Relaxed structures: ZrMo3S8

In ZrMo3S8, one Mo atom in 9 (site 2 of 2) was replaced by In, W or Bi. All runs used one cell of 36 atoms, in which the atoms and the lattice relaxed.

ZrMo3S8 (P-6m2), relaxed in r2SCAN+D3(BJ):
{"group": "P-6m2", "cell": {"a": 3.263, "c": 24.616}, "sites": [["Mo", "1f", "2/3", "1/3", 0.5], ["Mo", "2h", "1/3", "2/3", 0.2525], ["S", "2h", "1/3", "2/3", 0.067], ["S", "2h", "1/3", "2/3", 0.4381], ["S", "2i", "2/3", "1/3", 0.1905], ["S", "2i", "2/3", "1/3", 0.3144], ["Zr", "1e", "2/3", "1/3", 0]]}

ZrMo3S8 (P-6m2), relaxed in rVV10:
{"group": "P-6m2", "cell": {"a": 3.309, "c": 24.724}, "sites": [["Mo", "1d", "1/3", "2/3", 0.5], ["Mo", "2i", "2/3", "1/3", 0.2524], ["S", "2h", "1/3", "2/3", 0.1898], ["S", "2h", "1/3", "2/3", 0.3149], ["S", "2i", "2/3", "1/3", 0.0674], ["S", "2i", "2/3", "1/3", 0.4374], ["Zr", "1c", "1/3", "2/3", 0]]}

ZrMo3S8 (P-6m2), relaxed in HSE06+D3(BJ):
{"group": "P-6m2", "cell": {"a": 3.206, "c": 23.792}, "sites": [["Mo", "1d", "1/3", "2/3", 0.5], ["Mo", "2i", "2/3", "1/3", 0.2525], ["S", "2h", "1/3", "2/3", 0.1886], ["S", "2h", "1/3", "2/3", 0.3164], ["S", "2i", "2/3", "1/3", 0.0693], ["S", "2i", "2/3", "1/3", 0.4361], ["Zr", "1c", "1/3", "2/3", 0]]}

In substituting for Mo (site 2 of 2) in ZrMo3S8 (P-6m2), 1 in 9, relaxed in r2SCAN+D3(BJ):
{"group": "P-62m", "cell": {"a": 5.731, "c": 24.483}, "sites": [["In", "1b", 0, 0, 0.5], ["Mo", "2d", "1/3", "2/3", 0.5], ["Mo", "6i", 0, 0.6667, 0.2526], ["S", "2e", 0, 0, 0.191], ["S", "2e", 0, 0, 0.3145], ["S", "4h", "1/3", "2/3", 0.1909], ["S", "4h", "1/3", "2/3", 0.3141], ["S", "6i", 0, 0.6323, 0.4358], ["S", "6i", 0, 0.6667, 0.0668], ["Zr", "1a", 0, 0, 0], ["Zr", "2c", "1/3", "2/3", 0]]}

In substituting for Mo (site 2 of 2) in ZrMo3S8 (P-6m2), 1 in 9, relaxed in rVV10:
{"group": "P-62m", "cell": {"a": 5.814, "c": 24.574}, "sites": [["In", "1b", 0, 0, 0.5], ["Mo", "2d", "1/3", "2/3", 0.5], ["Mo", "6i", 0, 0.6667, 0.2522], ["S", "2e", 0, 0, 0.1899], ["S", "2e", 0, 0, 0.3148], ["S", "4h", "1/3", "2/3", 0.1898], ["S", "4h", "1/3", "2/3", 0.3144], ["S", "6i", 0, 0.6307, 0.4349], ["S", "6i", 0, 0.6667, 0.0672], ["Zr", "1a", 0, 0, 0], ["Zr", "2c", "1/3", "2/3", 0]]}

In substituting for Mo (site 2 of 2) in ZrMo3S8 (P-6m2), 1 in 9, relaxed in HSE06+D3(BJ):
{"group": "P-62m", "cell": {"a": 5.631, "c": 23.688}, "sites": [["In", "1b", 0, 0, 0.5], ["Mo", "2d", "1/3", "2/3", 0.5], ["Mo", "6i", 0, 0.6668, 0.2525], ["S", "2e", 0, 0, 0.189], ["S", "2e", 0, 0, 0.3164], ["S", "4h", "1/3", "2/3", 0.1889], ["S", "4h", "1/3", "2/3", 0.3158], ["S", "6i", 0, 0.6315, 0.4337], ["S", "6i", 0, 0.6667, 0.069], ["Zr", "1a", 0, 0, 0], ["Zr", "2c", "1/3", "2/3", 0]]}

W substituting for Mo (site 2 of 2) in ZrMo3S8 (P-6m2), 1 in 9, relaxed in r2SCAN+D3(BJ):
{"group": "P-62m", "cell": {"a": 5.651, "c": 24.622}, "sites": [["Mo", "2d", "1/3", "2/3", 0.5], ["Mo", "6i", 0, 0.6667, 0.2524], ["S", "2e", 0, 0, 0.1905], ["S", "2e", 0, 0, 0.3143], ["S", "4h", "1/3", "2/3", 0.1905], ["S", "4h", "1/3", "2/3", 0.3143], ["S", "6i", 0, "2/3", 0.067], ["S", "6i", 0, 0.6682, 0.4381], ["W", "1b", 0, 0, 0.5], ["Zr", "1a", 0, 0, 0], ["Zr", "2c", "1/3", "2/3", 0]]}

W substituting for Mo (site 2 of 2) in ZrMo3S8 (P-6m2), 1 in 9, relaxed in rVV10:
{"group": "P-62m", "cell": {"a": 5.731, "c": 24.73}, "sites": [["Mo", "2d", "1/3", "2/3", 0.5], ["Mo", "6i", 0, 0.6667, 0.2523], ["S", "2e", 0, 0, 0.1897], ["S", "2e", 0, 0, 0.3148], ["S", "4h", "1/3", "2/3", 0.1897], ["S", "4h", "1/3", "2/3", 0.3148], ["S", "6i", 0, "2/3", 0.0674], ["S", "6i", 0, 0.6681, 0.4374], ["W", "1b", 0, 0, 0.5], ["Zr", "1a", 0, 0, 0], ["Zr", "2c", "1/3", "2/3", 0]]}

W substituting for Mo (site 2 of 2) in ZrMo3S8 (P-6m2), 1 in 9, relaxed in HSE06+D3(BJ):
{"group": "P-62m", "cell": {"a": 5.553, "c": 23.798}, "sites": [["Mo", "2d", "1/3", "2/3", 0.5], ["Mo", "6i", 0, 0.6667, 0.2524], ["S", "2e", 0, 0, 0.1885], ["S", "2e", 0, 0, 0.3162], ["S", "4h", "1/3", "2/3", 0.1885], ["S", "4h", "1/3", "2/3", 0.3163], ["S", "6i", 0, "2/3", 0.0693], ["S", "6i", 0, 0.6672, 0.436], ["W", "1b", 0, 0, 0.5], ["Zr", "1a", 0, 0, 0], ["Zr", "2c", "1/3", "2/3", 0]]}

Bi substituting for Mo (site 2 of 2) in ZrMo3S8 (P-6m2), 1 in 9, relaxed in r2SCAN+D3(BJ):
{"group": "P-62m", "cell": {"a": 5.777, "c": 24.439}, "sites": [["Bi", "1b", 0, 0, 0.5], ["Mo", "2d", "1/3", "2/3", 0.5], ["Mo", "6i", 0, 0.6667, 0.2523], ["S", "2e", 0, 0, 0.1909], ["S", "2e", 0, 0, 0.3142], ["S", "4h", "1/3", "2/3", 0.1908], ["S", "4h", "1/3", "2/3", 0.3136], ["S", "6i", 0, 0.6166, 0.4354], ["S", "6i", 0, 0.6667, 0.0665], ["Zr", "1a", 0, 0, 0], ["Zr", "2c", "1/3", "2/3", 0]]}

Bi substituting for Mo (site 2 of 2) in ZrMo3S8 (P-6m2), 1 in 9, relaxed in rVV10:
{"group": "P-62m", "cell": {"a": 5.86, "c": 24.526}, "sites": [["Bi", "1b", 0, 0, 0.5], ["Mo", "2d", "1/3", "2/3", 0.5], ["Mo", "6i", 0, 0.6668, 0.2519], ["S", "2e", 0, 0, 0.1898], ["S", "2e", 0, 0, 0.3144], ["S", "4h", "1/3", "2/3", 0.1896], ["S", "4h", "1/3", "2/3", 0.3138], ["S", "6i", 0, 0.6148, 0.4345], ["S", "6i", 0, 0.6667, 0.067], ["Zr", "1a", 0, 0, 0], ["Zr", "2c", "1/3", "2/3", 0]]}

Bi substituting for Mo (site 2 of 2) in ZrMo3S8 (P-6m2), 1 in 9, relaxed in HSE06+D3(BJ):
{"group": "P-62m", "cell": {"a": 5.677, "c": 23.632}, "sites": [["Bi", "1b", 0, 0, 0.5], ["Mo", "2d", "1/3", "2/3", 0.5], ["Mo", "6i", 0, 0.6669, 0.2525], ["S", "2e", 0, 0, 0.1892], ["S", "2e", 0, 0, 0.3164], ["S", "4h", "1/3", "2/3", 0.1891], ["S", "4h", "1/3", "2/3", 0.3157], ["S", "6i", 0, 0.617, 0.4333], ["S", "6i", 0, 0.6667, 0.0688], ["Zr", "1a", 0, 0, 0], ["Zr", "2c", "1/3", "2/3", 0]]}
